Relaxed structures from a DFT study of GaAs (F-43m) with Si on 3.7% of the As sites (8.1×10²⁰ cm⁻³); periodic array of neutral dopants, at the undoped r2SCAN lattice

They can include metastable forms, forms that only their symmetry keeps from distorting, and reference structures, such as a clean host or a free molecule. Many lattices were held, and may come from another functional.

A doped cell (Ga27SiAs26), relaxed in r2SCAN on the undoped crystal's lattice:
{"group": "F-43m", "cell": {"a": 17.004}, "sites": [["As", "16e", 0.0832, 0.0832, 0.0832], ["As", "16e", 0.0834, 0.0834, 0.4166], ["As", "24g", 0.0831, 0.25, 0.25], ["As", "48h", 0.0836, 0.0836, 0.7507], ["Ga", "4b", 0, 0, 0.5], ["Ga", "16e", 0.1667, 0.1667, 0.1667], ["Ga", "16e", 0.1691, 0.1691, 0.8309], ["Ga", "24f", 0, 0, 0.1671], ["Ga", "48h", 0.0006, 0.1666, 0.6666], ["Si", "4d", 0.25, 0.25, 0.75]]}
